Relaxed structures: Mo3S4Se2

Hydrostatic pressure was applied to Mo3S4Se2. The atoms and the lattice relaxed at each pressure.

Mo3S4Se2 (Cm), relaxed in HSE06+D3 (VASP):
{"group": "Cm", "cell": {"a": 15.644, "b": 3.178, "c": 7.314, "beta": 114.03}, "sites": [["Mo", "2a", 0.1658, 0.5, 0.3401], ["Mo", "2a", 0.3305, 0, 0.669], ["Mo", "2a", 0.4992, 0.5, 0.0022], ["S", "2a", 0.0009, 0.5, 0.2463], ["S", "2a", 0.1662, 0, 0.5843], ["S", "2a", 0.2739, 0, 0.3144], ["S", "2a", 0.3348, 0.5, 0.9158], ["Se", "2a", 0.1155, 0.5, 0.9687], ["Se", "2a", 0.4451, 0.5, 0.6291]]}

Mo3S4Se2 (Cm), relaxed in rev-vdW-DF2 (VASP):
{"group": "Cm", "cell": {"a": 15.576, "b": 3.215, "c": 7.271, "beta": 112.8}, "sites": [["Mo", "2a", 0.0009, 0, 0.9976], ["Mo", "2a", 0.1697, 0.5, 0.3306], ["Mo", "2a", 0.3342, 0, 0.6597], ["S", "2a", 0.0005, 0.5, 0.7505], ["S", "2a", 0.1666, 0, 0.0805], ["S", "2a", 0.2245, 0.5, 0.6887], ["S", "2a", 0.3354, 0.5, 0.4125], ["Se", "2a", 0.0534, 0, 0.3746], ["Se", "2a", 0.3828, 0, 0.0352]]}

Mo3S4Se2 (Cm), relaxed in r2SCAN+D3(BJ) (VASP):
{"group": "Cm", "cell": {"a": 15.587, "b": 3.215, "c": 7.276, "beta": 112.84}, "sites": [["Mo", "2a", 0.0008, 0, 0.9977], ["Mo", "2a", 0.1697, 0.5, 0.3309], ["Mo", "2a", 0.3341, 0, 0.6598], ["S", "2a", 0.166, 0, 0.0822], ["S", "2a", 0.2251, 0.5, 0.6875], ["S", "2a", 0.3347, 0.5, 0.414], ["S", "2a", 0.4999, 0, 0.7518], ["Se", "2a", 0.0541, 0, 0.3727], ["Se", "2a", 0.3837, 0, 0.0334]]}

Mo3S4Se2 (Cm), at 2 GPa, relaxed in HSE06+D3 (VASP):
{"group": "Cm", "cell": {"a": 15.243, "b": 3.163, "c": 7.105, "beta": 112.33}, "sites": [["Mo", "2a", 0.1658, 0.5, 0.34], ["Mo", "2a", 0.3304, 0, 0.6694], ["Mo", "2a", 0.4991, 0.5, 0.0024], ["S", "2a", 0.1641, 0, 0.5891], ["S", "2a", 0.2762, 0, 0.3093], ["S", "2a", 0.3328, 0.5, 0.9215], ["S", "2a", 0.4988, 0, 0.2514], ["Se", "2a", 0.1176, 0.5, 0.963], ["Se", "2a", 0.4472, 0.5, 0.6238]]}

Mo3S4Se2 (Cm), at 2 GPa, relaxed in rev-vdW-DF2 (VASP):
{"group": "Cm", "cell": {"a": 15.261, "b": 3.198, "c": 7.106, "beta": 111.54}, "sites": [["Mo", "2a", 0.1658, 0.5, 0.3401], ["Mo", "2a", 0.3302, 0, 0.6698], ["Mo", "2a", 0.499, 0.5, 0.0026], ["S", "2a", 0.163, 0, 0.5912], ["S", "2a", 0.2773, 0, 0.3071], ["S", "2a", 0.3317, 0.5, 0.9243], ["S", "2a", 0.4978, 0, 0.2537], ["Se", "2a", 0.1188, 0.5, 0.9602], ["Se", "2a", 0.4483, 0.5, 0.6211]]}

Mo3S4Se2 (Cm), at 2 GPa, relaxed in r2SCAN+D3(BJ) (VASP):
{"group": "Cm", "cell": {"a": 15.278, "b": 3.199, "c": 7.115, "beta": 111.61}, "sites": [["Mo", "2a", 0.1659, 0.5, 0.34], ["Mo", "2a", 0.3303, 0, 0.6695], ["Mo", "2a", 0.4991, 0.5, 0.0025], ["S", "2a", 0.1637, 0, 0.5896], ["S", "2a", 0.2767, 0, 0.3085], ["S", "2a", 0.3324, 0.5, 0.9224], ["S", "2a", 0.4985, 0, 0.2522], ["Se", "2a", 0.1179, 0.5, 0.9622], ["Se", "2a", 0.4476, 0.5, 0.6232]]}

Mo3S4Se2 (Cm), at 4 GPa, relaxed in HSE06+D3 (VASP):
{"group": "Cm", "cell": {"a": 15.006, "b": 3.149, "c": 6.982, "beta": 111.4}, "sites": [["Mo", "2a", 0.0009, 0, 0.9974], ["Mo", "2a", 0.1696, 0.5, 0.3302], ["Mo", "2a", 0.3342, 0, 0.6601], ["S", "2a", 0.0025, 0.5, 0.7454], ["S", "2a", 0.1685, 0, 0.0749], ["S", "2a", 0.2224, 0.5, 0.694], ["S", "2a", 0.3371, 0.5, 0.408], ["Se", "2a", 0.0515, 0, 0.3794], ["Se", "2a", 0.3812, 0, 0.0405]]}

Mo3S4Se2 (Cm), at 4 GPa, relaxed in rev-vdW-DF2 (VASP):
{"group": "Cm", "cell": {"a": 15.052, "b": 3.183, "c": 6.999, "beta": 110.78}, "sites": [["Mo", "2a", 0.1659, 0.5, 0.34], ["Mo", "2a", 0.3302, 0, 0.6701], ["Mo", "2a", 0.4989, 0.5, 0.0027], ["S", "2a", 0.1619, 0, 0.5936], ["S", "2a", 0.2786, 0, 0.3041], ["S", "2a", 0.3306, 0.5, 0.9275], ["S", "2a", 0.4967, 0, 0.2565], ["Se", "2a", 0.1198, 0.5, 0.9571], ["Se", "2a", 0.4494, 0.5, 0.6183]]}

Mo3S4Se2 (Cm), at 4 GPa, relaxed in r2SCAN+D3(BJ) (VASP):
{"group": "Cm", "cell": {"a": 15.07, "b": 3.184, "c": 7.008, "beta": 110.85}, "sites": [["Mo", "2a", 0.1659, 0.5, 0.3399], ["Mo", "2a", 0.3302, 0, 0.6698], ["Mo", "2a", 0.499, 0.5, 0.0026], ["S", "2a", 0.1626, 0, 0.592], ["S", "2a", 0.2779, 0, 0.3057], ["S", "2a", 0.3313, 0.5, 0.9255], ["S", "2a", 0.4974, 0, 0.2549], ["Se", "2a", 0.119, 0.5, 0.9592], ["Se", "2a", 0.4487, 0.5, 0.6204]]}

Mo3S4Se2 (Cm), at 6 GPa, relaxed in HSE06+D3 (VASP):
{"group": "Cm", "cell": {"a": 14.832, "b": 3.136, "c": 6.893, "beta": 110.78}, "sites": [["Mo", "2a", 0.001, 0, 0.9973], ["Mo", "2a", 0.1697, 0.5, 0.33], ["Mo", "2a", 0.3342, 0, 0.6602], ["S", "2a", 0.0035, 0.5, 0.743], ["S", "2a", 0.1694, 0, 0.0722], ["S", "2a", 0.2213, 0.5, 0.6964], ["S", "2a", 0.3381, 0.5, 0.406], ["Se", "2a", 0.0505, 0, 0.3818], ["Se", "2a", 0.3803, 0, 0.0431]]}

Mo3S4Se2 (Cm), at 6 GPa, relaxed in rev-vdW-DF2 (VASP):
{"group": "Cm", "cell": {"a": 14.892, "b": 3.168, "c": 6.917, "beta": 110.26}, "sites": [["Mo", "2a", 0.0012, 0, 0.9971], ["Mo", "2a", 0.1699, 0.5, 0.3296], ["Mo", "2a", 0.3341, 0, 0.6602], ["S", "2a", 0.0042, 0.5, 0.7413], ["S", "2a", 0.1702, 0, 0.07], ["S", "2a", 0.2204, 0.5, 0.6981], ["S", "2a", 0.3389, 0.5, 0.4046], ["Se", "2a", 0.0497, 0, 0.3838], ["Se", "2a", 0.3794, 0, 0.0453]]}

Mo3S4Se2 (Cm), at 6 GPa, relaxed in r2SCAN+D3(BJ) (VASP):
{"group": "Cm", "cell": {"a": 14.909, "b": 3.17, "c": 6.926, "beta": 110.31}, "sites": [["Mo", "2a", 0.0011, 0, 0.9973], ["Mo", "2a", 0.1698, 0.5, 0.33], ["Mo", "2a", 0.3341, 0, 0.6603], ["S", "2a", 0.0035, 0.5, 0.7429], ["S", "2a", 0.1696, 0, 0.072], ["S", "2a", 0.2211, 0.5, 0.6965], ["S", "2a", 0.3382, 0.5, 0.4062], ["Se", "2a", 0.0505, 0, 0.3817], ["Se", "2a", 0.3802, 0, 0.0432]]}
